Relaxed structures: Ga2SeS

One point defect at a time was put into a sheet of Ga2SeS: Ga vacancy (next to 1 Ga and 3 S); Ga vacancy (next to 1 Ga and 3 Se); S-on-Se antisite. The perfect cell has 36 atoms. Its lattice was held, and the atoms relaxed.

A sheet of Ga2SeS, relaxed in PBEsol (GPAW):
36
Lattice="11.0405 0 0 -5.5203 9.5614 0 0 0 17.7173" pbc="T T F"
S 1.84 1.062 6.504
S 5.52 1.062 6.504
S 9.2 1.062 6.504
S 0 4.25 6.504
S 3.68 4.25 6.504
S 7.36 4.25 6.504
S -1.84 7.437 6.504
S 1.84 7.437 6.504
S 5.52 7.437 6.504
Ga 0 0 7.559
Ga 3.68 0 7.559
Ga 7.36 0 7.559
Ga -1.84 3.187 7.559
Ga 1.84 3.187 7.559
Ga 5.52 3.187 7.559
Ga -3.68 6.374 7.559
Ga 0 6.374 7.559
Ga 3.68 6.374 7.559
Ga 0 0 9.997
Ga 3.68 0 9.997
Ga 7.36 0 9.997
Ga -1.84 3.187 9.997
Ga 1.84 3.187 9.997
Ga 5.52 3.187 9.997
Ga -3.68 6.374 9.997
Ga 0 6.374 9.997
Ga 3.68 6.374 9.997
Se 0 2.125 11.214
Se 3.68 2.125 11.214
Se 7.36 2.125 11.214
Se -1.84 5.312 11.214
Se 1.84 5.312 11.214
Se 5.52 5.312 11.214
Se -3.68 8.499 11.214
Se 0 8.499 11.214
Se 3.68 8.499 11.214

A neutral Ga vacancy (next to 1 Ga and 3 S) in a sheet of Ga2SeS, 36-atom cell, spin-polarized, relaxed in PBEsol (GPAW):
35
Lattice="11.0405 0 0 -5.5203 9.5614 0 0 0 17.7173" pbc="T T F"
S 5.52 1.088 6.423
S 3.703 4.236 6.423
S 7.338 4.236 6.423
S 0 4.266 6.625
S -1.825 7.428 6.625
S 1.825 7.428 6.625
S 1.696 0.979 7.043
S 9.344 0.979 7.043
S 5.52 7.602 7.043
Ga 5.52 3.187 7.527
Ga 3.766 0.024 7.614
Ga 7.275 0.024 7.614
Ga 1.904 3.249 7.614
Ga 9.137 3.249 7.614
Ga 3.659 6.288 7.614
Ga 7.382 6.288 7.614
Ga 0 6.374 7.699
Ga 0 0 8.647
Ga 5.52 3.187 9.991
Ga -1.895 3.29 10.045
Ga 1.895 3.29 10.045
Ga -3.619 6.275 10.045
Ga 3.619 6.275 10.045
Ga -1.723 9.558 10.045
Ga 1.723 9.558 10.045
Ga 0 6.374 10.158
Se 0 1.868 10.565
Se -3.902 8.627 10.565
Se 3.902 8.627 10.565
Se 3.692 2.132 11.238
Se 7.348 2.132 11.238
Se 5.52 5.298 11.238
Se -1.826 5.32 11.419
Se 1.826 5.32 11.419
Se 0 8.483 11.419

A neutral Ga vacancy (next to 1 Ga and 3 Se) in a sheet of Ga2SeS, 36-atom cell, spin-polarized, relaxed in PBEsol (GPAW):
35
Lattice="11.0405 0 0 -5.5203 9.5614 0 0 0 17.7173" pbc="T T F"
S 5.52 1.088 6.353
S 3.703 4.236 6.353
S 7.338 4.236 6.353
S 0 4.266 6.555
S -1.825 7.428 6.555
S 1.825 7.428 6.555
S 1.696 0.979 6.972
S 9.344 0.979 6.972
S 5.52 7.602 6.972
Ga 3.766 0.024 7.544
Ga 7.275 0.024 7.544
Ga 1.904 3.249 7.544
Ga 5.52 3.187 7.457
Ga 9.137 3.249 7.544
Ga 3.659 6.288 7.544
Ga 7.382 6.288 7.544
Ga 0 6.374 7.629
Ga 0 0 8.577
Ga 5.52 3.187 9.921
Ga -1.895 3.29 9.975
Ga 1.895 3.29 9.975
Ga -3.619 6.275 9.975
Ga 3.619 6.275 9.975
Ga -1.723 9.558 9.975
Ga 1.723 9.558 9.975
Ga 0 6.374 10.088
Se 0 1.868 10.495
Se -3.902 8.627 10.495
Se 3.902 8.627 10.495
Se 3.692 2.132 11.168
Se 7.348 2.132 11.168
Se 5.52 5.298 11.168
Se -1.826 5.32 11.349
Se 1.826 5.32 11.349
Se 0 8.483 11.349

A neutral S-on-Se antisite in a sheet of Ga2SeS, 36-atom cell, relaxed in PBEsol (GPAW):
36
Lattice="11.0405 0 0 -5.5203 9.5614 0 0 0 17.7173" pbc="T T F"
S 1.842 1.061 6.498
S 5.52 1.065 6.511
S 9.199 1.061 6.498
S 0 4.251 6.498
S 3.682 4.251 6.517
S 7.359 4.251 6.517
S -1.842 7.435 6.511
S 1.842 7.435 6.511
S 5.52 7.435 6.517
Ga 0 0.004 7.556
Ga 3.678 0.001 7.56
Ga 7.362 0.001 7.56
Ga -1.837 3.185 7.556
Ga 1.837 3.185 7.556
Ga 5.52 3.186 7.573
Ga -3.679 6.375 7.573
Ga 0 6.372 7.56
Ga 3.679 6.375 7.573
Ga 0 0.033 9.994
Ga 3.679 0.001 9.999
Ga 7.361 0.001 9.999
Ga -1.812 3.171 9.994
Ga 1.812 3.171 9.994
Ga 5.52 3.186 10.012
Ga -3.68 6.375 10.012
Ga 0 6.373 9.999
Ga 3.68 6.375 10.012
S 0 2.125 11.058
Se 3.662 2.124 11.218
Se 7.378 2.124 11.218
Se -1.831 5.297 11.218
Se 1.831 5.297 11.218
Se 5.52 5.312 11.229
Se -3.688 8.515 11.218
Se 0 8.499 11.215
Se 3.688 8.515 11.218
